NiAuAl (I-4m2)

This crystal was derived from NiCuAl (I-4m2; itself made from Al2Cu by substitution) by replacing Cu by Au.

VASP relaxed the cell in PBE, with PBE PAW potentials (Al, Ni, Au), a 500 eV cutoff, Gaussian smearing of 0.1 eV. A copy was also relaxed with the machine-learned potential MACE-MPA-0.

Computing times, on virtual CPUs of a shared server
Method | k-points | One run
PBE (VASP) | 14×14×14 | 81 s on 1 CPU
r2SCAN (VASP) | 14×14×14 | 2.3 min on 4 CPUs
MACE-MPA-0 | n/a | under 1 s on 1 CPU
One run is the wall time to compute the 3-atom cell from scratch, at fixed geometry with those k-points, plus any analysis of its bands, orbitals and charges, which differs between methods.

A machine-learned potential finds that this structure, once disturbed, distorts and gains at least 155 meV per atom. The density of states is a broadened average over interpolated bands, and can be 20% or more from the value at the Fermi level itself. The properties listed below are for a state with no moment on Ni. The Fermi velocity is from interpolated bands, which at times puts it 10 to 20% too low.

The crystal is tetragonal, I-4m2 (No. 119), with a = 4.431 Å, c = 5.229 Å. Its sites are Al 2c (0, 1/2, 1/4); Ni 2d (1/2, 0, 1/4); Au 2b (0, 0, 1/2).

Method | Formation energy (eV/atom) | Volume per atom (Å³) | Density of states at E_F (states/eV per atom) | Mean Fermi velocity (10⁵ m/s)
PBE | −0.106 | 17.12 | 0.57 | 6.4
MACE-MPA-0 | −0.073 | 17.03 | n/a | n/a

It has no band gap in PBE. The force field EAM has no result, as it relaxes the crystal to another structure.

At 0 K, MACE-MPA-0 finds it unstable against strain.